Relaxed structures: SrTiPt2Al

In SrTiPt2Al, every Al atom was replaced by Ga, In or Sn. Each began in the structure of SrTiPt2Al, and the atoms and the lattice relaxed within its symmetry.

SrTiPt2Al (I-4m2), relaxed in vdW-DF3-opt1 (Quantum ESPRESSO):
{"group": "I-4m2", "cell": {"a": 4.176, "c": 11.449}, "sites": [["Al", "2d", 0, 0.5, 0.75], ["Pt", "4e", 0, 0, 0.3806], ["Sr", "2a", 0, 0, 0], ["Ti", "2c", 0, 0.5, 0.25]]}

SrTiPt2Ga (I-4m2), relaxed in PBEsol (our DFT code):
{"group": "I-4m2", "cell": {"a": 4.131, "c": 11.517}, "sites": [["Ga", "2d", 0, 0.5, 0.75], ["Pt", "4e", 0, 0, 0.3838], ["Sr", "2a", 0, 0, 0], ["Ti", "2c", 0, 0.5, 0.25]]}

SrTiPt2Ga (I-4m2), relaxed in vdW-DF3-opt1 (Quantum ESPRESSO):
{"group": "I-4m2", "cell": {"a": 4.129, "c": 11.596}, "sites": [["Ga", "2d", 0, 0.5, 0.75], ["Pt", "4e", 0, 0, 0.3838], ["Sr", "2a", 0, 0, 0], ["Ti", "2c", 0, 0.5, 0.25]]}

SrTiPt2Ga (I-4m2), relaxed in HSE06 (our DFT code):
{"group": "I-4m2", "cell": {"a": 4.175, "c": 11.548}, "sites": [["Ga", "2d", 0, 0.5, 0.75], ["Pt", "4e", 0, 0, 0.3822], ["Sr", "2a", 0, 0, 0], ["Ti", "2c", 0, 0.5, 0.25]]}

SrTiPt2In (I-4m2), relaxed in PBEsol (our DFT code):
{"group": "I-4m2", "cell": {"a": 4.248, "c": 11.733}, "sites": [["In", "2d", 0, 0.5, 0.75], ["Pt", "4e", 0, 0, 0.3889], ["Sr", "2a", 0, 0, 0], ["Ti", "2c", 0, 0.5, 0.25]]}

SrTiPt2In (I-4m2), relaxed in vdW-DF3-opt1 (Quantum ESPRESSO):
{"group": "I-4m2", "cell": {"a": 4.245, "c": 11.825}, "sites": [["In", "2d", 0, 0.5, 0.75], ["Pt", "4e", 0, 0, 0.3892], ["Sr", "2a", 0, 0, 0], ["Ti", "2c", 0, 0.5, 0.25]]}

SrTiPt2In (I-4m2), relaxed in HSE06 (our DFT code):
{"group": "I-4m2", "cell": {"a": 4.294, "c": 11.74}, "sites": [["In", "2d", 0, 0.5, 0.75], ["Pt", "4e", 0, 0, 0.3876], ["Sr", "2a", 0, 0, 0], ["Ti", "2c", 0, 0.5, 0.25]]}

SrTiPt2Sn (I-4m2), relaxed in PBEsol (our DFT code):
{"group": "I-4m2", "cell": {"a": 4.254, "c": 11.659}, "sites": [["Pt", "4e", 0, 0, 0.3886], ["Sn", "2d", 0, 0.5, 0.75], ["Sr", "2a", 0, 0, 0], ["Ti", "2c", 0, 0.5, 0.25]]}

SrTiPt2Sn (I-4m2), relaxed in vdW-DF3-opt1 (Quantum ESPRESSO):
{"group": "I-4m2", "cell": {"a": 4.249, "c": 11.778}, "sites": [["Pt", "4e", 0, 0, 0.3891], ["Sn", "2d", 0, 0.5, 0.75], ["Sr", "2a", 0, 0, 0], ["Ti", "2c", 0, 0.5, 0.25]]}

SrTiPt2Sn (I-4m2), relaxed in HSE06 (our DFT code):
{"group": "I-4m2", "cell": {"a": 4.273, "c": 11.748}, "sites": [["Pt", "4e", 0, 0, 0.3875], ["Sn", "2d", 0, 0.5, 0.75], ["Sr", "2a", 0, 0, 0], ["Ti", "2c", 0, 0.5, 0.25]]}

SrTiPt2In (I-4m2), held on the lattice of SrTiPt2Al, relaxed in r2SCAN (our DFT code):
{"group": "I-4m2", "cell": {"a": 4.199, "c": 11.472}, "sites": [["In", "2d", 0, 0.5, 0.75], ["Pt", "4e", 0, 0, 0.389], ["Sr", "2a", 0, 0, 0], ["Ti", "2c", 0, 0.5, 0.25]]}

SrTiPt2In (I-4m2), held on the lattice of SrTiPt2Al, relaxed in PBEsol (our DFT code):
{"group": "I-4m2", "cell": {"a": 4.169, "c": 11.386}, "sites": [["In", "2d", 0, 0.5, 0.75], ["Pt", "4e", 0, 0, 0.3892], ["Sr", "2a", 0, 0, 0], ["Ti", "2c", 0, 0.5, 0.25]]}

SrTiPt2In (I-4m2), held on the lattice of SrTiPt2Al, relaxed in vdW-DF3-opt1 (Quantum ESPRESSO):
{"group": "I-4m2", "cell": {"a": 4.175, "c": 11.449}, "sites": [["In", "2d", 0, 0.5, 0.75], ["Pt", "4e", 0, 0, 0.3893], ["Sr", "2a", 0, 0, 0], ["Ti", "2c", 0, 0.5, 0.25]]}

SrTiPt2In (I-4m2), held on the lattice of SrTiPt2Al, relaxed in HSE06 (our DFT code):
{"group": "I-4m2", "cell": {"a": 4.188, "c": 11.51}, "sites": [["In", "2d", 0, 0.5, 0.75], ["Pt", "4e", 0, 0, 0.3889], ["Sr", "2a", 0, 0, 0], ["Ti", "2c", 0, 0.5, 0.25]]}
